Crystal record: Cs2TeCl4I2 (I4/m)

The starting structure is a calculated one, made by putting other elements into a structure from the Materials Project or the Crystallography Open Database and relaxing it with the learned potential PET-OMat.

The geometry is from PBEsol (VASP, 450 eV cutoff) under symmetry constraints. Values from the hybrid HSE06 (VASP), the machine-learned potential PET-OMat-S and r2SCAN (VASP) follow a separate relaxation.

Computing times, on virtual CPUs of a shared Intel Xeon server
Method | k-points | One run
PBEsol (VASP) | 4×4×4 | 1.8 min on 1 CPU
r2SCAN (VASP) | 4×4×4 | 3.9 min on 1 CPU
sX-LDA (VASP) | 2×2×2 | 2 min on 12 CPUs
HSE06 (VASP) | 2×2×2 | 2.5 min on 4 CPUs
PET-OMat-S | n/a | under 1 s on 1 CPU
One run is the wall time to compute the 9-atom cell from scratch, at fixed geometry with those k-points, plus any analysis of its bands, orbitals and charges, which differs between methods. Semilocal runs correct the energies, forces and stresses of sX-LDA (VASP) and HSE06 (VASP) for a coarse k-mesh, and a single run's time leaves them out.

The relaxed crystal lies within 0.1 Å of the higher symmetry I4/mmm. In a test of crystals so near a higher symmetry, about one in twenty had stopped over 1 meV per atom short of its minimum. Spin-orbit coupling is left out of the properties listed below, though the crystal holds I and Te. The formation energy's elemental references include the I2 molecule. The HSE06 k-mesh is coarse, which can put its gap about 0.05 eV off.

Property | PBEsol | HSE06 | PET-OMat-S | r2SCAN
Band gap (eV) | 1.66 | 2.49 | n/a | 1.95
Formation energy (eV/atom) | −1.256 | −1.216 | −1.325 | −1.371
Volume per atom (Å³) | 35.74 | 39.03 | 41.75 | 37.61
Bulk modulus (GPa) | 11 | n/a | 4 | 12
Harmonic-mean electron mass (m_e) | 0.353 | 0.489 | n/a | 0.424
Harmonic-mean hole mass (m_e) | 2.45 | 1.52 | n/a | 2.01

In PBEsol the gap is indirect; the valence edge is mainly I p and Cl p; the conduction edge is mainly Te p and I p.

At 0 K, PBEsol finds no imaginary vibration at the zone centre.

The crystal is tetragonal (I4/m). Its primitive cell in fractional coordinates:
a, b, c = 7.598, 7.598, 7.598 Å; α, β, γ = 117.27°, 117.27°, 94.79°
Cl 0.2317 0.7759 0.0076
Cl 0.7683 0.2241 0.9924
Cl 0.2241 0.2317 0.4559
Cl 0.7759 0.7683 0.5441
Te 0 0 0
I 0.7159 0.7159 0
I 0.2841 0.2841 0
Cs 0.25 0.75 0.5
Cs 0.75 0.25 0.5

Te has 4 Cl at 2.55 and 2 I at 2.92 Å.